Relaxed structures: TaW3S7Te

One point defect at a time was put into TaW3S7Te: S vacancy (site 4 of 7); S vacancy (site 5 of 7). The perfect cell has 24 atoms. Its lattice was held, and the atoms relaxed.

TaW3S7Te (P1), relaxed in r2SCAN+D3(BJ):
24
Lattice="-1.1626 -3.2552 5.5033 1.1626 -3.2552 -5.5033 12.8826 1.6276 -0.1226" pbc="T T T"
W 10.727 -1.628 -4.443
S 2.292 -3.255 -3.376
Te 8.444 -1.628 -2.979
S 5.281 -3.255 -2.739
S 11.782 -1.628 -2.275
W 10.135 -3.256 -1.623
W 10.135 -0.001 -1.623
Ta 3.387 -3.255 -1.178
S 1.67 -4.882 -0.586
S 1.67 -1.627 -0.586
S 8.255 -3.256 -0.141
S 8.255 0 -0.141
S 4.729 -4.882 0.054
S 4.729 -1.627 0.054
S 11.263 -3.256 0.506
S 11.263 -0.001 0.506
W 9.564 -1.628 1.06
W 2.819 -4.882 1.534
W 2.819 -1.627 1.534
S 1.13 -3.255 2.128
Te 7.281 -1.628 2.525
S 4.118 -3.255 2.764
S 10.619 -1.628 3.229
Ta 2.224 -3.255 4.325

A neutral S vacancy (site 4 of 7) in TaW3S7Te (P1), 24-atom cell, relaxed in r2SCAN+D3(BJ):
23
Lattice="-1.1626 -3.2552 5.5033 1.1626 -3.2552 -5.5033 12.8826 1.6276 -0.1226" pbc="T T T"
W 10.744 -1.628 -4.485
S 2.294 -3.219 -3.308
Te 8.458 -1.628 -3.028
S 5.263 -3.229 -2.712
S 11.797 -1.628 -2.316
W 10.148 -3.255 -1.664
W 10.149 -0.001 -1.665
Ta 3.373 -3.351 -1.084
S 1.571 -4.883 -0.568
S 1.7 -1.627 -0.567
S 8.269 -3.255 -0.182
S 8.269 -0.001 -0.182
S 4.695 -1.627 0.101
S 11.277 -3.254 0.466
S 11.279 -0.002 0.465
W 9.576 -1.628 1.021
W 2.825 -4.882 1.488
W 2.798 -1.627 1.607
S 1.131 -3.291 2.195
Te 7.294 -1.628 2.489
S 4.101 -3.28 2.791
S 10.634 -1.628 3.19
Ta 2.211 -3.159 4.42

A neutral S vacancy (site 4 of 7) in TaW3S7Te (P1), 24-atom cell, relaxed in rVV10 (doubtful: it relaxed to a cell whose proportions differ from the given one's by over 8%):
23
Lattice="-1.1811 -3.3028 5.5799 1.1811 -3.3028 -5.5799 12.9952 1.6514 -0.1439" pbc="T T T"
W 10.851 -1.651 -4.563
S 2.303 -3.27 -3.357
Te 8.519 -1.651 -3.089
S 5.32 -3.278 -2.75
S 11.919 -1.652 -2.363
W 10.246 -3.302 -1.704
W 10.247 0 -1.704
Ta 3.403 -3.397 -1.105
S 1.576 -4.955 -0.578
S 1.703 -1.652 -0.579
S 8.337 -3.302 -0.201
S 8.338 0 -0.202
S 4.742 -1.652 0.097
S 11.391 -3.301 0.457
S 11.393 -0.002 0.457
W 9.665 -1.651 1.02
W 2.841 -4.955 1.514
W 2.815 -1.652 1.625
S 1.122 -3.336 2.223
Te 7.337 -1.651 2.504
S 4.139 -3.328 2.83
S 10.737 -1.651 3.219
Ta 2.222 -3.209 4.475

A neutral S vacancy (site 5 of 7) in TaW3S7Te (P1), 24-atom cell, relaxed in r2SCAN+D3(BJ):
23
Lattice="-1.1626 -3.2552 5.5033 1.1626 -3.2552 -5.5033 12.8826 1.6276 -0.1226" pbc="T T T"
W 10.735 -1.66 -4.476
S 2.288 -3.256 -3.371
Te 8.462 -1.608 -2.996
S 5.279 -3.255 -2.733
S 11.77 -1.633 -2.281
W 10.137 -3.255 -1.635
W 10.127 0 -1.574
Ta 3.385 -3.254 -1.174
S 1.666 -4.882 -0.578
S 1.666 -1.628 -0.577
S 8.266 -3.256 -0.121
S 8.248 0 -0.141
S 4.722 -4.883 0.059
S 4.725 -1.627 0.059
S 11.26 -3.256 0.482
W 9.572 -1.596 1.027
W 2.817 -4.882 1.543
W 2.819 -1.627 1.542
S 1.125 -3.254 2.132
Te 7.3 -1.648 2.507
S 4.116 -3.255 2.772
S 10.607 -1.623 3.222
Ta 2.221 -3.256 4.33

A neutral S vacancy (site 5 of 7) in TaW3S7Te (P1), 24-atom cell, relaxed in rVV10 (doubtful: it relaxed to a cell whose proportions differ from the given one's by over 8%):
23
Lattice="-1.1811 -3.3028 5.5799 1.1811 -3.3028 -5.5799 12.9952 1.6514 -0.1439" pbc="T T T"
W 10.844 -1.687 -4.554
S 2.296 -3.303 -3.423
Te 8.527 -1.634 -3.053
S 5.335 -3.303 -2.773
S 11.895 -1.656 -2.328
W 10.24 -3.303 -1.671
W 10.227 0 -1.607
Ta 3.412 -3.301 -1.197
S 1.668 -4.954 -0.593
S 1.667 -1.652 -0.592
S 8.315 0 -0.159
S 8.337 -3.303 -0.14
S 4.768 -4.955 0.055
S 4.77 -1.65 0.055
S 11.377 -3.303 0.477
W 9.663 -1.617 1.026
W 2.834 -4.954 1.561
W 2.835 -1.651 1.56
S 1.114 -3.302 2.157
Te 7.346 -1.669 2.527
S 4.154 -3.303 2.809
S 10.714 -1.647 3.252
Ta 2.228 -3.304 4.383
